Relaxed structures: Sc2SeS

In Sc2SeS, every S atom was replaced by P or Te. Each began in the structure of Sc2SeS, and the atoms and the lattice relaxed within its symmetry.

Sc2SeS (R3m), relaxed in LDA (VASP):
{"group": "R3m", "cell": {"a": 3.606, "c": 19.064}, "sites": [["S", "3a", 0, 0, 0.4056], ["Sc", "3a", 0, 0, 0.8147], ["Sc", "3a", 0, 0, 0.9998], ["Se", "3a", 0, 0, 0.5753]]}

Sc2SeS (R3m), relaxed in optPBE-vdW (VASP):
{"group": "R3m", "cell": {"a": 3.703, "c": 19.563}, "sites": [["S", "3a", 0, 0, 0.4051], ["Sc", "3a", 0, 0, 0.8148], ["Sc", "3a", 0, 0, 0.9998], ["Se", "3a", 0, 0, 0.5757]]}

Sc2SeS (R3m), relaxed in TPSS (VASP):
{"group": "R3m", "cell": {"a": 3.678, "c": 19.487}, "sites": [["S", "3a", 0, 0, 0.5948], ["Sc", "3a", 0, 0, 0.0002], ["Sc", "3a", 0, 0, 0.1852], ["Se", "3a", 0, 0, 0.4244]]}

Sc2SeP (R3m), relaxed in PBEsol (our DFT code):
{"group": "R3m", "cell": {"a": 3.693, "c": 19.404}, "sites": [["P", "3a", 0, 0, 0.4055], ["Sc", "3a", 0, 0, 0.8151], ["Sc", "3a", 0, 0, 0.9996], ["Se", "3a", 0, 0, 0.5752]]}

Sc2SeP (R3m), relaxed in HSE06 (our DFT code):
{"group": "R3m", "cell": {"a": 3.727, "c": 19.565}, "sites": [["P", "3a", 0, 0, 0.5947], ["Sc", "3a", 0, 0, 0.1854], ["Sc", "3a", 0, 0, 0.9999], ["Se", "3a", 0, 0, 0.4247]]}

Sc2SeTe (R3m), relaxed in PBEsol (our DFT code):
{"group": "R3m", "cell": {"a": 3.804, "c": 21.227}, "sites": [["Sc", "3a", 0, 0, 0.8285], ["Sc", "3a", 0, 0, 0.9859], ["Se", "3a", 0, 0, 0.5749], ["Te", "3a", 0, 0, 0.4061]]}

Sc2SeTe (R3m), relaxed in LDA (VASP):
{"group": "R3m", "cell": {"a": 3.774, "c": 21.037}, "sites": [["Sc", "3a", 0, 0, 0.0141], ["Sc", "3a", 0, 0, 0.1714], ["Se", "3a", 0, 0, 0.4252], ["Te", "3a", 0, 0, 0.5938]]}

Sc2SeTe (R3m), relaxed in optPBE-vdW (VASP):
{"group": "R3m", "cell": {"a": 3.89, "c": 21.539}, "sites": [["Sc", "3a", 0, 0, 0.8286], ["Sc", "3a", 0, 0, 0.9858], ["Se", "3a", 0, 0, 0.5753], ["Te", "3a", 0, 0, 0.4056]]}

Sc2SeTe (R3m), relaxed in TPSS (VASP):
{"group": "R3m", "cell": {"a": 3.851, "c": 21.517}, "sites": [["Sc", "3a", 0, 0, 0.0141], ["Sc", "3a", 0, 0, 0.1715], ["Se", "3a", 0, 0, 0.4249], ["Te", "3a", 0, 0, 0.5942]]}

Sc2SeTe (R3m), relaxed in HSE06 (our DFT code):
{"group": "R3m", "cell": {"a": 3.858, "c": 21.241}, "sites": [["Sc", "3a", 0, 0, 0.0138], ["Sc", "3a", 0, 0, 0.1715], ["Se", "3a", 0, 0, 0.4247], ["Te", "3a", 0, 0, 0.5946]]}
